Relaxed structures: ScGaAlN3

In strained ScGaAlN3, one Al atom in 5 was replaced by Zn, Sn or Hg. All runs used one cell of 30 atoms, in which the atoms and the lattice normal to the strained plane relaxed.

Zn substituting for Al in ScGaAlN3 (I4mm), under -2% of biaxial strain in the (001) plane, 1 in 5, relaxed in PBEsol (VASP):
{"group": "I4", "cell": {"a": 6.679, "c": 13.024}, "sites": [["Al", "8c", 0.1036, 0.3005, 0.4308], ["Ga", "2a", 0, 0, 0.2705], ["Ga", "8c", 0.0988, 0.2973, 0.775], ["N", "2a", 0, 0, 0.1106], ["N", "2a", 0, 0, 0.4254], ["N", "2a", 0, 0, 0.7653], ["N", "8c", 0.1013, 0.3004, 0.5902], ["N", "8c", 0.1041, 0.3047, 0.2738], ["N", "8c", 0.1059, 0.3102, 0.9294], ["Sc", "2a", 0, 0, 0.5976], ["Sc", "8c", 0.1, 0.3004, 0.0999], ["Zn", "2a", 0, 0, 0.9342]]}

Sn substituting for Al in ScGaAlN3 (I4mm), under -2% of biaxial strain in the (001) plane, 1 in 5, relaxed in PBEsol (VASP):
{"group": "I4", "cell": {"a": 6.679, "c": 13.305}, "sites": [["Al", "8c", 0.0954, 0.2954, 0.4333], ["Ga", "2a", 0, 0, 0.2749], ["Ga", "8c", 0.1018, 0.3037, 0.7747], ["N", "2a", 0, 0, 0.0984], ["N", "2a", 0, 0, 0.428], ["N", "2a", 0, 0, 0.7679], ["N", "8c", 0.1012, 0.3012, 0.2732], ["N", "8c", 0.1013, 0.3004, 0.5853], ["N", "8c", 0.1054, 0.3083, 0.9282], ["Sc", "2a", 0, 0, 0.5995], ["Sc", "8c", 0.1014, 0.3032, 0.1044], ["Sn", "2a", 0, 0, 0.9345]]}

Hg substituting for Al in ScGaAlN3 (I4mm), under -2% of biaxial strain in the (001) plane, 1 in 5, spin-polarized, relaxed in PBEsol (VASP):
{"group": "I4", "cell": {"a": 6.679, "c": 13.385}, "sites": [["Al", "8c", 0.1029, 0.2974, 0.4314], ["Ga", "2a", 0, 0, 0.2728], ["Ga", "8c", 0.0992, 0.2964, 0.7767], ["Hg", "2a", 0, 0, 0.9447], ["N", "2a", 0, 0, 0.1251], ["N", "2a", 0, 0, 0.4221], ["N", "2a", 0, 0, 0.7543], ["N", "8c", 0.1035, 0.3016, 0.5839], ["N", "8c", 0.1068, 0.3089, 0.2735], ["N", "8c", 0.1109, 0.3171, 0.9271], ["Sc", "2a", 0, 0, 0.5945], ["Sc", "8c", 0.1011, 0.3025, 0.104]]}
